Relaxed structures from a DFT study of Ce on Hf's site in HfO2 (Pca21)

They can include metastable forms and reference structures, such as a clean host or a free molecule. Learned potentials proposed many of the starting structures, and made any amorphous part.

A periodic cell (CeHf31O64), relaxed in r2SCAN:
96
Lattice="10.4923 0 0 5.2462 -10.0601 0 5.2462 0 -10.1175" pbc="T T T"
Hf 15.912 -8.881 -10.108
Ce 10.606 -8.815 -10.062
Hf 13.315 -6.18 -10.113
Hf 15.911 -3.849 -10.107
Hf 8.048 -1.169 -10.114
Hf 13.256 -1.207 -10.099
O 11.896 -5.233 -8.857
O 9.265 -4.842 -8.856
O 14.534 -4.849 -8.853
O 19.704 -9.967 -8.779
O 14.539 -9.874 -8.841
O 17.153 -5.224 -8.842
O 6.693 -0.218 -8.792
O 11.891 -0.198 -8.849
O 8.644 -7.272 -8.389
O 16.467 -7.883 -8.303
O 13.841 -7.217 -8.315
O 5.946 -2.872 -8.293
O 11.194 -2.871 -8.308
O 8.578 -2.181 -8.301
O 13.82 -2.225 -8.298
O 11.267 -7.856 -8.136
Hf 18.178 -8.902 -7.577
Hf 10.305 -6.176 -7.562
Hf 15.568 -6.208 -7.582
Hf 7.694 -3.852 -7.582
Hf 12.935 -3.876 -7.577
Hf 10.32 -1.187 -7.585
Hf 12.979 -8.893 -7.538
Hf 5.072 -1.209 -7.544
O 9.077 -9.873 -6.296
O 14.338 -9.889 -6.304
O 6.457 -5.224 -6.321
O 11.696 -5.228 -6.308
O 9.072 -4.846 -6.323
O 14.325 -4.849 -6.327
O 6.455 -0.199 -6.296
O 11.7 -0.195 -6.325
O 7.168 -7.888 -5.782
O 9.785 -7.203 -5.78
O 15.038 -7.207 -5.782
O 7.161 -2.856 -5.78
O 12.41 -2.863 -5.771
O 4.535 -2.181 -5.761
O 9.785 -2.185 -5.777
O 12.444 -7.919 -5.705
Hf 10.666 -8.887 -5.051
Hf 5.424 -3.861 -5.061
Hf 15.914 -8.89 -5.049
Hf 8.048 -6.213 -5.048
Hf 13.29 -6.208 -5.045
Hf 10.665 -3.854 -5.043
Hf 8.044 -1.181 -5.04
Hf 13.28 -1.175 -5.047
O 9.287 -9.873 -3.783
O 14.534 -9.87 -3.789
O 6.667 -5.212 -3.804
O 11.91 -5.216 -3.786
O 9.286 -4.846 -3.795
O 14.527 -4.828 -3.809
O 6.658 -0.198 -3.779
O 11.903 -0.178 -3.81
O 8.585 -7.207 -3.262
O 13.823 -7.197 -3.252
O 5.945 -2.859 -3.25
O 8.576 -2.187 -3.256
O 5.951 -7.881 -3.245
O 11.186 -7.889 -3.241
O 11.188 -2.853 -3.244
O 3.319 -2.161 -3.238
Hf 5.076 -6.173 -2.567
Hf 7.711 -8.899 -2.537
Hf 12.927 -8.883 -2.536
Hf 10.321 -6.203 -2.525
Hf 7.692 -3.857 -2.531
Hf 12.935 -3.838 -2.523
Hf 5.076 -1.172 -2.517
Hf 10.313 -1.176 -2.515
O 14.241 -9.951 -1.3
O 9.089 -9.848 -1.253
O 6.452 -5.206 -1.276
O 11.699 -5.213 -1.263
O 3.826 -4.78 -1.277
O 9.081 -4.827 -1.269
O 1.278 -0.254 -1.301
O 6.43 -0.184 -1.253
O 7.223 -7.835 -0.777
O 4.507 -7.068 -0.792
O 12.428 -7.887 -0.723
O 9.816 -7.181 -0.713
O 1.919 -2.868 -0.696
O 7.153 -2.868 -0.726
O 4.544 -2.159 -0.709
O 9.787 -2.172 -0.703
Hf 13.265 -6.167 -0.017
Hf 5.406 -3.861 -0.004

A periodic cell (CeHf31O64, charge +2), relaxed in r2SCAN:
96
Lattice="10.4923 0 0 5.2462 -10.0601 0 5.2462 0 -10.1175" pbc="T T T"
Hf 15.896 -8.877 -10.111
Hf 13.36 -6.043 -10.085
Hf 15.899 -3.791 -10.1
Hf 8.062 -1.179 -10.114
Hf 13.209 -1.22 -10.084
Hf 18.371 -6.128 -10.041
Ce 10.529 -9.033 -9.92
O 11.879 -5.236 -8.858
O 9.237 -4.857 -8.85
O 14.546 -9.873 -8.846
O 17.12 -5.192 -8.816
O 14.528 -4.833 -8.841
O 6.708 -0.251 -8.77
O 11.87 -0.179 -8.848
O 19.651 -10.039 -8.697
O 8.729 -7.358 -8.552
O 16.502 -7.825 -8.36
O 13.833 -7.218 -8.355
O 5.944 -2.876 -8.266
O 11.187 -2.87 -8.333
O 13.809 -2.257 -8.291
O 8.586 -2.181 -8.312
O 11.263 -7.899 -8.117
Hf 18.162 -8.907 -7.565
Hf 10.312 -6.192 -7.569
Hf 15.545 -6.211 -7.555
Hf 7.707 -3.829 -7.555
Hf 10.312 -1.196 -7.578
Hf 12.985 -8.883 -7.519
Hf 12.908 -3.873 -7.547
Hf 5.061 -1.264 -7.471
O 9.06 -9.88 -6.268
O 14.336 -9.896 -6.302
O 6.453 -5.223 -6.328
O 11.681 -5.244 -6.296
O 9.07 -4.864 -6.323
O 14.308 -4.858 -6.315
O 6.451 -0.2 -6.287
O 11.696 -0.194 -6.33
O 7.147 -7.873 -5.836
O 9.756 -7.226 -5.821
O 15.016 -7.212 -5.79
O 12.385 -2.868 -5.772
O 7.153 -2.843 -5.777
O 9.773 -2.197 -5.776
O 12.444 -7.92 -5.689
O 4.509 -2.191 -5.732
Hf 10.656 -8.891 -5.058
Hf 15.898 -8.893 -5.066
Hf 8.046 -6.228 -5.065
Hf 5.423 -3.86 -5.076
Hf 13.276 -6.211 -5.018
Hf 10.656 -3.857 -5.029
Hf 8.039 -1.167 -5.033
Hf 13.26 -1.193 -5.042
O 9.264 -9.874 -3.778
O 14.53 -9.852 -3.78
O 6.667 -5.193 -3.841
O 11.91 -5.219 -3.76
O 9.271 -4.849 -3.791
O 14.518 -4.786 -3.801
O 6.64 -0.194 -3.781
O 11.884 -0.195 -3.818
O 6.008 -7.865 -3.338
O 11.189 -7.868 -3.252
O 8.576 -7.216 -3.271
O 5.955 -2.841 -3.276
O 13.893 -7.197 -3.208
O 11.201 -2.864 -3.214
O 3.299 -2.165 -3.221
O 8.594 -2.15 -3.244
Hf 5.172 -6.128 -2.679
Hf 7.705 -8.941 -2.616
Hf 12.916 -8.871 -2.558
Hf 7.7 -3.822 -2.554
Hf 10.3 -6.198 -2.532
Hf 12.941 -3.862 -2.498
Hf 5.069 -1.182 -2.529
Hf 10.31 -1.17 -2.516
O 14.217 -9.924 -1.269
O 6.498 -5.085 -1.337
O 9.105 -4.755 -1.26
O 1.284 -0.21 -1.292
O 6.397 -0.162 -1.251
O 9.043 -9.821 -1.24
O 11.648 -5.208 -1.234
O 3.848 -5.078 -1.25
O 12.467 -7.848 -0.753
O 6.901 -7.613 -0.841
O 5.474 -7.139 -0.839
O 4.515 -2.217 -0.755
O 9.674 -7.214 -0.745
O 1.946 -2.901 -0.674
O 7.145 -2.839 -0.735
O 9.811 -2.098 -0.665
Hf 5.405 -3.872 0.001

A periodic cell (CeHf31O64, charge -2, atomic moments summing to 1.7 μB), relaxed in r2SCAN:
96
Lattice="10.4923 0 0 5.2462 -10.0601 0 5.2462 0 -10.1175" pbc="T T T"
Hf 15.902 -8.881 -10.114
Hf 15.918 -3.847 -10.091
Hf 13.252 -1.203 -10.09
Hf 8.025 -1.136 -10.111
Ce 10.582 -8.773 -10.031
O 14.528 -9.886 -8.858
O 11.898 -5.24 -8.873
O 14.534 -4.86 -8.863
O 9.248 -4.832 -8.875
O 11.852 -0.218 -8.853
O 17.141 -5.247 -8.84
O 19.622 -10.027 -8.73
O 6.682 -0.334 -8.723
O 8.629 -7.271 -8.394
O 16.456 -7.909 -8.295
O 13.84 -7.215 -8.316
O 5.933 -2.913 -8.27
O 11.194 -2.884 -8.302
O 13.823 -2.272 -8.31
O 8.593 -2.201 -8.298
O 11.261 -7.888 -7.959
Hf 18.189 -8.916 -7.593
Hf 10.312 -6.192 -7.57
Hf 15.568 -6.218 -7.596
Hf 7.693 -3.858 -7.591
Hf 12.935 -3.898 -7.578
Hf 5.082 -1.194 -7.553
Hf 10.312 -1.192 -7.597
Hf 12.953 -8.921 -7.547
O 14.366 -9.9 -6.311
O 9.1 -9.848 -6.276
O 6.465 -5.228 -6.324
O 11.713 -5.24 -6.304
O 9.079 -4.841 -6.33
O 14.346 -4.844 -6.339
O 11.726 -0.211 -6.339
O 6.472 -0.225 -6.247
O 7.175 -7.887 -5.792
O 15.047 -7.2 -5.784
O 7.17 -2.862 -5.769
O 12.418 -2.868 -5.764
O 4.535 -2.177 -5.752
O 9.79 -2.186 -5.772
O 9.785 -7.181 -5.74
O 12.473 -7.942 -5.647
Hf 10.68 -8.873 -5.054
Hf 15.924 -8.894 -5.07
Hf 8.05 -6.211 -5.056
Hf 13.29 -6.206 -5.057
Hf 5.428 -3.858 -5.069
Hf 10.67 -3.858 -5.053
Hf 8.048 -1.17 -5.038
Hf 13.291 -1.164 -5.048
O 9.298 -9.874 -3.786
O 14.543 -9.862 -3.796
O 6.675 -5.192 -3.814
O 11.906 -5.207 -3.786
O 9.285 -4.831 -3.801
O 14.518 -4.81 -3.826
O 6.673 -0.189 -3.757
O 11.898 -0.173 -3.829
O 5.955 -7.863 -3.291
O 8.597 -7.191 -3.271
O 13.809 -7.179 -3.275
O 5.942 -2.845 -3.255
O 8.579 -2.18 -3.253
O 11.183 -7.893 -3.215
O 11.183 -2.844 -3.249
O 3.317 -2.146 -3.232
Hf 5.069 -6.16 -2.582
Hf 7.702 -8.88 -2.543
Hf 12.941 -8.868 -2.521
Hf 10.326 -6.194 -2.533
Hf 7.691 -3.847 -2.535
Hf 12.927 -3.818 -2.523
Hf 5.079 -1.153 -2.511
Hf 10.324 -1.155 -2.501
O 14.209 -9.993 -1.32
O 9.097 -9.821 -1.262
O 6.445 -5.178 -1.286
O 11.71 -5.207 -1.268
O 9.084 -4.821 -1.282
O 3.829 -4.714 -1.292
O 1.315 -0.27 -1.33
O 6.423 -0.18 -1.245
O 7.276 -7.763 -0.868
O 4.432 -7.008 -0.894
O 12.421 -7.889 -0.711
O 9.847 -7.154 -0.705
O 1.915 -2.863 -0.687
O 7.143 -2.86 -0.736
O 9.789 -2.18 -0.698
O 4.544 -2.135 -0.703
Hf 8.074 -6.18 -0.007
Hf 13.28 -6.152 -0.036
Hf 5.39 -3.851 -0.011

A periodic cell (CeHf31O64, charge -1, atomic moments summing to 0.9 μB), relaxed in r2SCAN:
96
Lattice="10.4923 0 0 5.2462 -10.0601 0 5.2462 0 -10.1175" pbc="T T T"
Hf 15.904 -8.879 -10.115
Ce 10.58 -8.803 -10.08
Hf 15.91 -3.85 -10.104
Hf 13.252 -1.203 -10.094
O 11.89 -5.237 -8.865
O 14.536 -4.855 -8.856
O 9.261 -4.84 -8.864
O 11.859 -0.209 -8.857
O 14.528 -9.871 -8.849
O 17.147 -5.226 -8.843
O 6.707 -0.266 -8.756
O 19.64 -10.011 -8.744
O 8.64 -7.264 -8.387
O 16.466 -7.892 -8.296
O 13.844 -7.218 -8.316
O 5.942 -2.885 -8.282
O 11.195 -2.877 -8.305
O 13.824 -2.258 -8.303
O 8.589 -2.193 -8.3
O 11.27 -7.856 -8.022
Hf 18.185 -8.915 -7.593
Hf 10.305 -6.184 -7.557
Hf 15.57 -6.21 -7.59
Hf 7.693 -3.856 -7.589
Hf 12.935 -3.888 -7.582
Hf 5.074 -1.198 -7.555
Hf 10.313 -1.187 -7.596
Hf 12.961 -8.9 -7.542
O 9.084 -9.862 -6.283
O 14.345 -9.89 -6.312
O 6.456 -5.223 -6.326
O 11.7 -5.229 -6.308
O 9.072 -4.843 -6.325
O 14.33 -4.849 -6.335
O 6.455 -0.206 -6.277
O 11.709 -0.198 -6.339
O 7.173 -7.886 -5.788
O 15.041 -7.201 -5.783
O 7.163 -2.856 -5.78
O 12.413 -2.866 -5.767
O 4.533 -2.177 -5.762
O 9.787 -2.181 -5.779
O 12.462 -7.936 -5.664
O 9.787 -7.185 -5.75
Hf 15.917 -8.89 -5.06
Hf 5.423 -3.857 -5.067
Hf 10.667 -8.881 -5.049
Hf 8.043 -6.209 -5.048
Hf 13.288 -6.206 -5.049
Hf 10.664 -3.85 -5.045
Hf 8.043 -1.176 -5.042
Hf 13.283 -1.169 -5.047
O 9.293 -9.875 -3.784
O 14.537 -9.864 -3.801
O 6.669 -5.196 -3.813
O 11.904 -5.213 -3.791
O 9.285 -4.837 -3.799
O 14.517 -4.816 -3.822
O 6.663 -0.195 -3.773
O 11.902 -0.167 -3.834
O 5.951 -7.869 -3.261
O 8.592 -7.198 -3.267
O 13.815 -7.186 -3.263
O 5.943 -2.85 -3.256
O 8.578 -2.188 -3.268
O 11.182 -7.891 -3.226
O 11.185 -2.848 -3.25
O 3.318 -2.151 -3.234
Hf 5.069 -6.158 -2.571
Hf 7.709 -8.891 -2.536
Hf 12.933 -8.88 -2.533
Hf 10.323 -6.197 -2.529
Hf 7.692 -3.853 -2.534
Hf 12.93 -3.827 -2.529
Hf 5.079 -1.162 -2.514
Hf 10.317 -1.164 -2.508
O 14.202 -10 -1.335
O 9.101 -9.835 -1.258
O 6.451 -5.184 -1.288
O 11.706 -5.206 -1.271
O 9.084 -4.822 -1.277
O 3.826 -4.713 -1.289
O 1.324 -0.297 -1.344
O 6.419 -0.174 -1.255
O 7.282 -7.8 -0.823
O 4.459 -6.977 -0.843
O 12.431 -7.892 -0.712
O 9.846 -7.157 -0.704
O 1.916 -2.873 -0.683
O 7.146 -2.862 -0.733
O 9.788 -2.18 -0.704
O 4.546 -2.139 -0.699
Hf 8.067 -6.18 -0.007
Hf 13.273 -6.153 -0.034
Hf 5.397 -3.855 -0.013
Hf 2.787 -1.155 -0.002

A periodic cell (CeHf31O64, charge +2), relaxed in r2SCAN:
96
Lattice="10.4923 0 0 5.2462 -10.0601 0 5.2462 0 -10.1175" pbc="T T T"
Hf 15.961 -9.02 -10.071
Hf 18.488 -6.152 -10.116
Hf 10.609 -3.829 -10.087
Hf 15.937 -3.814 -10.099
Hf 13.263 -1.232 -10.087
Hf 8.042 -1.147 -10.105
Ce 10.538 -8.828 -10.03
Hf 13.264 -5.919 -9.949
O 19.695 -9.96 -8.768
O 14.511 -9.845 -8.83
O 17.146 -5.202 -8.828
O 11.862 -5.122 -8.771
O 9.246 -4.838 -8.841
O 14.543 -4.78 -8.827
O 6.676 -0.182 -8.79
O 11.88 -0.194 -8.837
O 8.657 -7.289 -8.417
O 16.453 -7.866 -8.322
O 11.324 -7.755 -8.255
O 13.837 -7.126 -8.26
O 5.952 -2.844 -8.293
O 11.174 -2.821 -8.274
O 8.567 -2.157 -8.299
O 13.813 -2.185 -8.262
Hf 7.684 -3.822 -7.56
Hf 18.166 -8.88 -7.549
Hf 12.981 -8.849 -7.534
Hf 15.575 -6.197 -7.543
Hf 10.293 -6.141 -7.538
Hf 12.92 -3.792 -7.487
Hf 5.086 -1.193 -7.52
Hf 10.288 -1.165 -7.544
O 9.075 -9.851 -6.296
O 14.327 -9.846 -6.28
O 6.453 -5.195 -6.301
O 11.68 -5.193 -6.274
O 9.064 -4.817 -6.31
O 14.322 -4.826 -6.307
O 6.454 -0.156 -6.295
O 11.69 -0.165 -6.316
O 7.146 -7.867 -5.771
O 9.763 -7.19 -5.816
O 7.144 -2.825 -5.76
O 9.766 -2.152 -5.756
O 12.414 -7.876 -5.733
O 15.043 -7.181 -5.739
O 12.386 -2.836 -5.726
O 4.529 -2.168 -5.748
Hf 10.662 -8.854 -5.058
Hf 8.026 -6.187 -5.053
Hf 13.286 -1.157 -5.054
Hf 15.898 -8.877 -5.017
Hf 13.279 -6.184 -5.045
Hf 5.416 -3.85 -5.04
Hf 10.639 -3.819 -5.031
Hf 8.032 -1.155 -5.023
O 9.293 -9.88 -3.807
O 14.532 -9.856 -3.757
O 6.655 -5.213 -3.774
O 11.879 -5.206 -3.769
O 9.263 -4.816 -3.792
O 14.5 -4.809 -3.797
O 6.647 -0.172 -3.771
O 11.901 -0.188 -3.815
O 8.635 -7.211 -3.33
O 13.831 -7.194 -3.254
O 11.183 -7.864 -3.242
O 5.954 -2.876 -3.211
O 11.178 -2.842 -3.215
O 3.325 -2.153 -3.232
O 8.574 -2.166 -3.217
O 6.012 -7.88 -3.142
Hf 7.806 -8.947 -2.646
Hf 5.063 -6.155 -2.566
Hf 10.326 -6.14 -2.607
Hf 12.912 -8.866 -2.533
Hf 7.688 -3.848 -2.515
Hf 12.937 -3.822 -2.522
Hf 5.083 -1.186 -2.52
Hf 10.325 -1.15 -2.5
O 9.139 -9.905 -1.287
O 14.235 -9.914 -1.267
O 3.808 -4.785 -1.259
O 9.106 -4.848 -1.254
O 1.319 -0.107 -1.294
O 6.447 -5.262 -1.2
O 11.658 -5.232 -1.241
O 6.474 -0.242 -1.242
O 7.987 -7.734 -0.817
O 4.484 -7.091 -0.796
O 12.269 -7.835 -0.738
O 9.46 -7.388 -0.737
O 7.179 -2.93 -0.668
O 1.913 -2.833 -0.709
O 4.547 -2.151 -0.689
O 9.802 -2.13 -0.683

A periodic cell (CeHf63O128), relaxed in r2SCAN:
192
Lattice="0 10.0601 10.1175 0 10.0601 -10.1175 -10.4923 10.0601 0" pbc="T T T"
O -1.284 10.152 -8.78
O -3.832 14.907 -8.842
O -6.449 15.273 -8.85
O -9.046 19.902 -8.79
O -1.846 12.851 -8.386
O -7.151 17.932 -8.301
Hf -2.804 11.222 -7.577
Hf -5.415 13.916 -7.58
Hf -8.035 16.259 -7.582
Hf -0.17 8.849 -7.541
O -1.415 10.251 -6.298
O -4.04 14.905 -6.317
O -6.658 15.274 -6.322
O -9.283 19.928 -6.291
O -0.709 7.883 -5.757
O -3.326 12.239 -5.783
O -5.948 12.915 -5.78
O -0.709 12.926 -5.762
O -8.575 17.265 -5.777
O -3.332 17.266 -5.773
O -5.955 17.943 -5.767
O -8.539 22.271 -5.699
Hf -5.072 11.238 -5.053
Hf -7.689 13.913 -5.055
Hf -10.311 16.261 -5.062
Hf -2.454 8.89 -5.041
Hf -2.453 13.914 -5.041
Hf -5.077 16.266 -5.048
Hf -7.701 18.944 -5.037
Hf -10.317 21.299 -5.04
O -1.217 5.238 -3.814
O -3.831 9.88 -3.791
O -6.45 10.247 -3.794
O -1.203 10.252 -3.78
O -9.073 14.913 -3.805
O -3.832 14.903 -3.793
O -6.454 15.28 -3.791
O -1.205 15.273 -3.791
O -9.077 19.934 -3.775
O -3.831 19.93 -3.791
O -6.453 20.309 -3.784
O -9.074 24.967 -3.783
O -7.147 12.913 -3.264
O -1.911 17.928 -3.26
O -1.921 7.902 -3.234
O -4.533 12.237 -3.25
O -1.919 12.92 -3.238
O -9.79 17.265 -3.248
O -4.541 17.264 -3.241
O -7.168 17.95 -3.237
O -9.791 22.294 -3.229
O -7.161 22.986 -3.226
Hf -0.173 3.898 -2.573
Hf -2.806 6.224 -2.53
Hf -5.417 8.894 -2.52
Hf -0.168 8.892 -2.515
Hf -8.028 11.225 -2.541
Hf -2.791 11.234 -2.517
Hf -5.415 13.915 -2.524
Hf -0.17 13.916 -2.516
Hf -8.046 16.27 -2.52
Hf -2.796 16.256 -2.529
Hf -5.423 18.947 -2.516
Hf -8.042 21.297 -2.516
O -1.428 5.287 -1.277
O -4.035 9.876 -1.263
O -6.641 10.266 -1.26
O -1.414 10.253 -1.258
O -9.29 14.927 -1.276
O -4.036 14.899 -1.266
O -6.656 15.288 -1.265
O -1.416 15.276 -1.265
O -9.287 19.939 -1.256
O -4.07 19.939 -1.256
O -1.495 20.224 -1.303
O -6.671 20.309 -1.256
O -9.285 24.959 -1.259
O -0.746 2.998 -0.8
O -8.516 12.292 -0.776
O -3.341 7.216 -0.714
O -5.956 7.891 -0.719
O -0.701 7.904 -0.704
O -3.324 12.23 -0.713
O -5.929 12.938 -0.707
O -0.704 12.918 -0.712
O -3.336 17.247 -0.724
O -8.579 17.27 -0.713
O -5.955 17.947 -0.708
O -0.701 17.939 -0.702
O -8.573 22.295 -0.708
O -3.316 22.299 -0.72
O -5.945 22.981 -0.711
O -8.565 27.3 -0.69
Hf -2.475 3.9 -0.012
Hf -5.08 6.213 0.011
Hf -7.693 8.887 0.005
Hf -2.449 8.892 0.009
Hf -5.072 11.239 0.01
Ce -10.386 11.307 0.05
Hf -7.675 13.946 0.01
Hf -2.449 13.913 0.007
Hf -10.325 16.273 0.004
Hf -5.076 16.26 0.004
Hf -7.7 18.95 0.01
Hf -2.481 18.908 0.018
Hf -10.32 21.296 0.011
Hf -5.077 21.297 0.01
Hf -7.693 23.975 0.009
Hf -10.319 26.315 0.014
O -1.226 5.224 1.264
O -3.828 9.873 1.268
O -6.443 10.242 1.275
O -1.204 10.249 1.27
O -9.084 14.902 1.269
O -3.837 14.895 1.263
O -6.455 15.286 1.271
O -1.204 15.26 1.262
O -9.077 19.933 1.268
O -3.852 19.926 1.269
O -6.457 20.311 1.269
O -9.071 24.955 1.268
O -4.539 7.204 1.816
O -1.92 7.891 1.818
O -4.535 12.231 1.821
O -7.147 12.912 1.806
O -1.916 12.912 1.815
O -9.79 17.26 1.82
O -4.542 17.262 1.809
O -7.168 17.95 1.819
O -1.913 17.893 1.822
O -9.784 22.292 1.816
O -4.522 22.302 1.812
O -7.156 22.974 1.816
O -9.788 27.305 1.829
O -9.72 12.272 1.986
Hf -2.801 6.214 2.541
Hf -5.416 8.882 2.541
Hf -0.171 8.888 2.535
Hf -2.794 11.231 2.538
Hf -5.42 13.911 2.537
Hf -0.17 13.912 2.536
Hf -2.802 16.244 2.541
Hf -8.044 16.268 2.542
Hf -5.424 18.943 2.535
Hf -8.042 21.293 2.538
Hf -0.184 3.894 2.567
Hf -8.008 11.234 2.584
O -1.421 5.218 3.799
O -4.036 9.869 3.798
O -6.648 10.236 3.816
O -1.414 10.245 3.795
O -9.283 14.908 3.808
O -4.044 14.898 3.799
O -6.664 15.275 3.798
O -1.414 15.272 3.789
O -9.287 19.935 3.789
O -4.041 19.934 3.797
O -6.662 20.308 3.797
O -9.281 24.959 3.792
O -0.704 7.883 4.341
O -3.33 12.229 4.345
O -5.952 12.911 4.343
O -0.706 12.919 4.344
O -8.577 17.267 4.347
O -3.329 17.262 4.35
O -5.954 17.946 4.342
O -8.574 22.294 4.343
Hf -2.446 8.885 5.066
Hf -5.072 11.229 5.068
Hf -7.691 13.919 5.084
Hf -2.457 13.915 5.06
Hf -10.318 16.271 5.079
Hf -5.076 16.265 5.065
Hf -7.698 18.949 5.064
Hf -10.323 21.295 5.065
O -1.205 10.247 6.322
O -3.834 14.907 6.326
O -6.45 15.281 6.332
O -9.08 19.944 6.302
O -4.548 12.233 6.87
O -1.92 12.921 6.852
O -9.783 17.259 6.88
O -4.547 17.275 6.868
O -7.167 17.952 6.877
O -9.79 22.298 6.879
Hf -0.173 8.877 7.598
Hf -2.81 11.238 7.582
Hf -5.418 13.918 7.598
Hf -8.038 16.268 7.608
O -9.21 19.863 8.816
O -4.042 14.914 8.858
O -6.658 15.278 8.859

A periodic cell (CeHf63O128, charge +2), relaxed in r2SCAN:
192
Lattice="0 10.0601 10.1175 0 10.0601 -10.1175 -10.4923 10.0601 0" pbc="T T T"
O -3.817 14.889 -8.851
O -6.452 15.268 -8.861
O -1.284 10.134 -8.774
O -9.056 19.914 -8.801
O -1.818 12.821 -8.406
O -7.163 17.93 -8.311
Hf -2.81 11.213 -7.579
Hf -5.415 13.914 -7.599
Hf -8.04 16.25 -7.591
Hf -0.172 8.822 -7.531
O -1.425 10.237 -6.298
O -4.042 14.903 -6.328
O -6.657 15.282 -6.335
O -9.292 19.941 -6.308
O -3.336 12.237 -5.801
O -5.95 12.919 -5.815
O -0.729 12.905 -5.796
O -8.586 17.267 -5.782
O -3.337 17.265 -5.774
O -5.968 17.946 -5.772
O -0.713 7.876 -5.748
O -8.572 22.283 -5.739
Hf -5.07 11.247 -5.082
Hf -7.695 13.911 -5.087
Hf -2.462 13.903 -5.052
Hf -10.314 16.253 -5.061
Hf -5.076 16.276 -5.08
Hf -2.466 8.877 -5.042
Hf -7.714 18.947 -5.045
Hf -10.333 21.289 -5.043
O -1.218 5.229 -3.815
O -3.84 9.878 -3.796
O -6.44 10.217 -3.835
O -1.222 10.25 -3.783
O -9.071 14.899 -3.787
O -3.863 14.886 -3.805
O -6.464 15.293 -3.814
O -1.229 15.259 -3.791
O -9.094 19.926 -3.786
O -3.83 19.922 -3.798
O -6.461 20.299 -3.793
O -9.086 24.961 -3.775
O -4.544 12.239 -3.273
O -7.102 12.888 -3.35
O -1.934 12.907 -3.254
O -1.9 17.921 -3.256
O -1.926 7.894 -3.23
O -9.791 17.25 -3.229
O -4.546 17.253 -3.249
O -7.178 17.942 -3.242
O -9.804 22.29 -3.24
O -7.166 22.973 -3.239
Hf -7.93 11.149 -2.668
Hf -0.158 3.888 -2.582
Hf -5.418 13.956 -2.632
Hf -2.796 6.199 -2.536
Hf -5.404 8.844 -2.536
Hf -0.178 8.896 -2.534
Hf -2.808 11.227 -2.533
Hf -0.184 13.905 -2.51
Hf -8.05 16.277 -2.52
Hf -2.8 16.254 -2.545
Hf -5.428 18.945 -2.526
Hf -8.051 21.296 -2.522
O -1.4 5.265 -1.278
O -3.992 9.811 -1.27
O -6.59 10.185 -1.305
O -1.421 10.264 -1.26
O -4.085 14.85 -1.271
O -6.637 15.246 -1.268
O -1.446 15.268 -1.264
O -9.291 19.922 -1.262
O -4.071 19.927 -1.262
O -1.498 20.217 -1.289
O -6.677 20.305 -1.27
O -9.305 24.958 -1.254
O -9.272 14.879 -1.218
O -0.659 2.988 -0.773
O -7.75 12.365 -0.84
O -6.282 12.706 -0.761
O -3.322 7.179 -0.708
O -5.946 7.863 -0.717
O -0.693 7.912 -0.711
O -3.487 12.259 -0.741
O -0.766 12.89 -0.725
O -8.569 17.239 -0.697
O -3.331 17.226 -0.742
O -5.965 17.937 -0.72
O -0.69 17.956 -0.699
O -8.599 22.297 -0.725
O -3.275 22.285 -0.723
O -5.946 22.971 -0.719
O -8.583 27.325 -0.716
Hf -2.462 3.893 -0.017
Hf -5.075 6.189 0.004
Hf -7.692 8.871 -0.003
Hf -2.432 8.861 -0.006
Hf -5.024 11.073 0.034
Hf -2.473 13.905 0.008
Hf -10.345 16.299 0.018
Hf -5.056 16.275 -0.01
Hf -2.492 18.888 0.022
Hf -7.705 18.961 0.002
Hf -10.328 21.287 0.005
Hf -5.07 21.295 0
Hf -7.7 23.969 0.004
Hf -10.332 26.309 0.014
Ce -10.447 11.264 0.077
Hf -7.724 14.18 0.155
O -6.454 20.313 1.25
O -1.222 5.214 1.27
O -3.846 9.841 1.257
O -6.465 10.235 1.272
O -1.227 10.251 1.269
O -3.852 14.889 1.261
O -9.11 14.997 1.338
O -1.219 15.244 1.252
O -6.449 15.33 1.281
O -9.084 19.944 1.256
O -3.846 19.922 1.264
O -9.079 24.952 1.264
O -4.55 7.183 1.826
O -1.923 7.884 1.807
O -4.557 12.211 1.785
O -1.935 12.903 1.812
O -7.15 12.964 1.824
O -9.799 17.302 1.822
O -4.534 17.272 1.78
O -1.912 17.879 1.81
O -7.179 17.975 1.828
O -9.794 22.293 1.81
O -4.514 22.299 1.799
O -7.163 22.972 1.807
O -9.792 27.295 1.823
O -9.654 12.35 1.852
Hf -2.807 6.213 2.536
Hf -0.186 8.908 2.539
Hf -2.803 11.23 2.546
Hf -0.177 13.908 2.531
Hf -2.808 16.235 2.54
Hf -5.418 18.948 2.518
Hf -8.047 21.294 2.526
Hf -0.194 3.898 2.581
Hf -5.435 8.854 2.556
Hf -8.006 11.248 2.579
Hf -5.413 13.888 2.561
Hf -8.055 16.341 2.615
O -1.436 5.21 3.8
O -4.042 9.865 3.789
O -6.658 10.235 3.806
O -1.417 10.258 3.809
O -9.306 14.917 3.833
O -4.043 14.892 3.801
O -6.672 15.269 3.8
O -1.414 15.266 3.785
O -9.291 19.938 3.782
O -4.046 19.929 3.792
O -6.658 20.309 3.778
O -9.282 24.951 3.793
O -0.714 7.882 4.337
O -3.338 12.233 4.33
O -5.958 12.9 4.342
O -3.338 17.257 4.338
O -5.965 17.922 4.313
O -0.694 12.915 4.356
O -8.599 17.269 4.37
O -8.576 22.277 4.357
Hf -7.684 18.937 5.032
Hf -2.444 8.882 5.069
Hf -5.076 11.219 5.068
Hf -7.707 13.918 5.082
Hf -2.452 13.909 5.06
Hf -5.077 16.247 5.06
Hf -10.346 16.268 5.1
Hf -10.323 21.286 5.072
O -1.189 10.236 6.337
O -3.83 14.883 6.323
O -6.456 15.27 6.325
O -9.072 19.906 6.281
O -4.537 12.225 6.869
O -1.88 12.901 6.855
O -4.536 17.238 6.862
O -9.794 17.255 6.889
O -7.158 17.939 6.857
O -9.717 22.277 6.968
Hf -0.162 8.872 7.61
Hf -2.812 11.23 7.577
Hf -5.423 13.909 7.589
Hf -8.043 16.258 7.601
O -9.167 19.995 8.809
O -4.033 14.889 8.851
O -6.666 15.267 8.85
